Trigonal Bi2InGaO6 from first principles

This crystal was modelled from BiInO3 (R32; itself made from In2O3 by substitution) by replacing 50% of the In by Ga in an ordered pattern.

How was it computed?
VASP relaxed the cell in PBE, with PBE PAW potentials (O, Ga_d, In_d, Bi_d), a 520 eV cutoff, Gaussian smearing of 0.02 eV. That geometry also served for the hybrid HSE06@PBE (GPAW). A copy was also relaxed with the machine-learned potential SevenNet-0.

Computing times, on virtual CPUs of a shared server
Method | k-points | One run
PBE (VASP) | 5×5×5 | not given
r2SCAN (GPAW) | 5×5×5 | 3.5 min on 8 CPUs
HSE06@PBE (GPAW) | 3×3×3 | 2.1 min on 4 CPUs
SevenNet-0 | n/a | under 1 s on 1 CPU
One run is the wall time to compute the 10-atom cell from scratch, at fixed geometry with those k-points, plus any analysis of its bands, orbitals and charges, which differs between methods.

Spin-orbit coupling is left out of the properties listed below, though the crystal holds Bi.

Where are the atoms?
data_Bi2InGaO6
_symmetry_space_group_name_H-M 'R3'
_symmetry_Int_Tables_number 146
_cell_length_a 5.731
_cell_length_b 5.731
_cell_length_c 15.053
_cell_angle_alpha 90
_cell_angle_beta 90
_cell_angle_gamma 120
loop_
_atom_site_label
_atom_site_fract_x
_atom_site_fract_y
_atom_site_fract_z
O1 0.3197 0.392 0.171
O2 0.0143 0.3581 0.3299
Ga1 0 0 0.6024
In1 0 0 0.3903
Bi1 0 0 0.8936
Bi2 0 0 0.1111

What is known of its stability?
At 0 K, PBE finds no imaginary vibration at the zone centre.

What does the calculation predict?
Property | Method and value
Band gap (eV) | PBE gives 1.70, HSE06@PBE gives 2.78
Formation energy (eV/atom) | PBE gives −1.342, SevenNet-0 gives −1.398
Volume per atom (Å³) | PBE gives 14.27, SevenNet-0 gives 14.16
Bulk modulus (GPa) | SevenNet-0 gives 136
Harmonic-mean electron mass (m_e) | PBE gives 0.461
Harmonic-mean hole mass (m_e) | PBE gives 1.35

In PBE the gap is direct; the valence edge is mainly O p.